Relaxed structures: Sc2ZrN3

Films of Sc2ZrN3 were cut with (10-10) or (11-20) faces. Each has the bulk's composition, and bare surfaces. Indices refer to the conventional cell of the ordered crystal (P-3m1). On the cubic axes of the simpler crystal in which Sc and Zr aren't told apart, (10-10) is of the type {211} and (11-20) is of the type {110}. The in-plane lattice was held at the bulk's, and all atoms relaxed.

Sc2ZrN3 (P-3m1), relaxed in PBEsol:
{"group": "P-3m1", "cell": {"a": 3.177, "c": 7.786}, "sites": [["N", "1b", 0, 0, 0.5], ["N", "2d", "1/3", "2/3", 0.8324], ["Sc", "2d", "1/3", "2/3", 0.3372], ["Zr", "1a", 0, 0, 0]]}

The (10-10) surface of Sc2ZrN3 (P-3m1), 13.8 Å film, relaxed in r2SCAN:
30
Lattice="3.2 0 0 0 7.8443 0 0 0 25.8414" pbc="T T F"
Sc 0 2.699 6.668
N 0 6.593 6.688
Zr 1.6 7.682 7.215
N 1.6 3.779 7.447
Sc 0 5.221 8.224
N 0 1.357 8.328
N 1.6 6.544 9.202
Sc 1.6 2.634 9.275
Zr 0 0.016 10.094
N 0 3.934 10.195
N 1.6 1.295 11.08
Sc 1.6 5.199 11.054
Sc 0 2.649 12.009
N 0 6.551 11.994
Zr 1.6 0 12.921
N 1.6 3.922 12.921
N 0 1.294 13.848
Sc 0 5.196 13.833
Sc 1.6 2.645 14.787
N 1.6 6.549 14.761
N 0 3.911 15.647
Zr 0 7.828 15.747
N 1.6 1.3 16.64
Sc 1.6 5.211 16.567
N 0 6.488 17.514
Sc 0 2.624 17.617
N 1.6 4.065 18.394
Zr 1.6 0.163 18.627
N 0 1.252 19.153
Sc 0 5.145 19.173

The (10-10) surface of Sc2ZrN3 (P-3m1), 13.8 Å film, relaxed in PBEsol:
30
Lattice="3.1774 0 0 0 7.7862 0 0 0 25.8414" pbc="T T F"
Sc 0 2.681 6.715
N 0 6.535 6.729
Zr 1.589 7.619 7.295
N 1.589 3.745 7.47
N 0 1.343 8.343
Sc 0 5.177 8.274
N 1.589 6.486 9.22
Sc 1.589 2.607 9.306
Zr 0 0.009 10.134
N 0 3.902 10.205
N 1.589 1.294 11.092
Sc 1.589 5.158 11.07
Sc 0 2.623 12.017
N 0 6.495 11.999
Zr 1.589 0 12.921
N 1.589 3.893 12.921
N 0 1.291 13.843
Sc 0 5.164 13.824
N 1.589 6.492 14.749
Sc 1.589 2.628 14.771
N 0 3.884 15.637
Zr 0 7.778 15.707
Sc 1.589 5.18 16.535
N 1.589 1.301 16.621
N 0 6.443 17.499
Sc 0 2.609 17.567
N 1.589 4.041 18.371
Zr 1.589 0.167 18.546
N 0 1.251 19.113
Sc 0 5.105 19.127

The (11-20) surface of Sc2ZrN3 (P-3m1), 9.5 Å film, relaxed in r2SCAN:
36
Lattice="7.8443 0 0 0 5.5426 0 0 0 20.9436" pbc="T T F"
N 1.252 0.98 6.568
Sc 5.18 0.988 6.619
Zr 0 2.771 6.577
N 3.922 2.771 6.612
Sc 2.664 4.554 6.619
N 6.593 4.562 6.568
Zr 0 0 7.982
N 3.922 0 7.962
Sc 2.63 1.839 8.019
N 6.519 1.842 8.02
N 1.326 3.7 8.02
Sc 5.214 3.703 8.019
N 1.316 0.92 9.679
Sc 5.218 0.938 9.724
Zr 0 2.771 9.683
N 3.922 2.771 9.718
Sc 2.626 4.604 9.724
N 6.528 4.623 9.679
N 3.922 0 11.225
Sc 2.626 1.833 11.22
Sc 5.218 3.71 11.22
Zr 0 0 11.26
N 6.528 1.851 11.264
N 1.316 3.691 11.264
N 1.326 0.929 12.924
Sc 5.214 0.932 12.924
Sc 2.63 4.611 12.924
N 6.519 4.614 12.924
Zr 0 2.771 12.962
N 3.922 2.771 12.981
N 3.922 0 14.331
Sc 2.664 1.783 14.325
Sc 5.18 3.759 14.325
Zr 0 0 14.366
N 6.593 1.791 14.376
N 1.252 3.752 14.376

The (11-20) surface of Sc2ZrN3 (P-3m1), 9.5 Å film, relaxed in PBEsol:
36
Lattice="7.7862 0 0 0 5.5033 0 0 0 20.9436" pbc="T T F"
N 1.247 0.971 6.583
Sc 5.145 0.973 6.643
Zr 0 2.752 6.612
N 3.893 2.752 6.629
Sc 2.642 4.53 6.643
N 6.539 4.532 6.583
Zr 0 0 8.011
N 3.893 0 7.987
Sc 2.612 1.828 8.044
N 6.475 1.835 8.036
N 1.312 3.668 8.036
Sc 5.175 3.675 8.044
N 1.31 0.914 9.681
Sc 5.178 0.931 9.725
Zr 0 2.752 9.698
N 3.893 2.752 9.718
Sc 2.608 4.573 9.725
N 6.476 4.59 9.681
Zr 0 0 11.245
N 3.893 0 11.226
Sc 2.608 1.821 11.218
Sc 5.178 3.682 11.218
N 6.476 1.838 11.262
N 1.31 3.665 11.262
N 1.312 0.917 12.908
Sc 5.175 0.923 12.9
Zr 0 2.752 12.933
Sc 2.612 4.58 12.9
N 6.475 4.587 12.908
N 3.893 2.752 12.956
Zr 0 0 14.331
N 3.893 0 14.315
Sc 2.642 1.778 14.3
Sc 5.145 3.725 14.3
N 6.539 1.781 14.36
N 1.247 3.723 14.36
